Relaxed structures: Mo2S3Se

One point defect at a time was put into Mo2S3Se: S vacancy (site 3 of 3); S-on-Mo antisite (next to 6 S); Se-on-Mo antisite (next to 3 S and 3 Se). The perfect cell has 24 atoms. Its lattice was held, and the atoms relaxed.

A neutral S vacancy (site 3 of 3) in Mo2S3Se (P3m1), 24-atom cell, relaxed in PBE+D3(BJ):
{"group": "P3m1", "cell": {"a": 6.36, "c": 12.245}, "sites": [["Mo", "1a", 0, 0, 0.743], ["Mo", "1c", "2/3", "1/3", 0.2521], ["Mo", "3d", 0.0001, 0.5, 0.7434], ["Mo", "3d", 0.1645, 0.3289, 0.2518], ["S", "1a", 0, 0, 0.377], ["S", "1c", "2/3", "1/3", 0.6175], ["S", "3d", 0.0063, 0.5032, 0.3784], ["S", "3d", 0.1668, 0.3336, 0.6173], ["S", "3d", 0.5012, 0.0024, 0.1255], ["Se", "1c", "2/3", "1/3", 0.8839], ["Se", "3d", 0.1663, 0.3325, 0.884]]}

A neutral S-on-Mo antisite (next to 6 S) in Mo2S3Se (P3m1), 24-atom cell, spin-polarized, relaxed in PBE+D3(BJ):
{"group": "P3m1", "cell": {"a": 6.36, "c": 12.245}, "sites": [["Mo", "1b", "1/3", "2/3", 0.7449], ["Mo", "3d", 0.3335, 0.1668, 0.7439], ["Mo", "3d", 0.5029, 0.0057, 0.2409], ["S", "1a", 0, 0, 0.3042], ["S", "1a", 0, 0, 0.6178], ["S", "1b", "1/3", "2/3", 0.1172], ["S", "1b", "1/3", "2/3", 0.3663], ["S", "3d", 0.0011, 0.5006, 0.6183], ["S", "3d", 0.328, 0.164, 0.1212], ["S", "3d", 0.3487, 0.1744, 0.379], ["Se", "1a", 0, 0, 0.8842], ["Se", "3d", 0.5008, 0.0016, 0.8851]]}

A neutral Se-on-Mo antisite (next to 3 S and 3 Se) in Mo2S3Se (P3m1), 24-atom cell, relaxed in PBE+D3(BJ):
24
Lattice="6.3599 0 0 -3.18 5.5078 0 0 0 12.2453" pbc="T T T"
S 4.781 0.91 1.548
S 0.008 3.659 1.548
S 3.189 3.662 1.549
S 1.597 0.909 1.551
Mo -1.58 2.743 3.106
Mo 1.597 2.745 3.105
Mo -3.174 5.499 3.105
Mo 0.008 5.498 3.1
S 1.599 0.908 4.658
S 4.773 0.906 4.662
S 0.007 3.668 4.662
S 3.189 3.661 4.656
S 1.646 2.897 7.429
S 3.079 5.38 7.429
S 3.153 0.011 7.631
S -1.555 2.728 7.569
Se 1.066 1.215 8.907
Mo 4.765 0.849 9.103
Mo 3.228 3.639 9.081
Mo 0.053 3.703 9.103
Se -1.549 2.725 10.799
Se 1.655 2.797 10.854
Se 3.171 5.422 10.854
Se 0.063 5.466 10.882
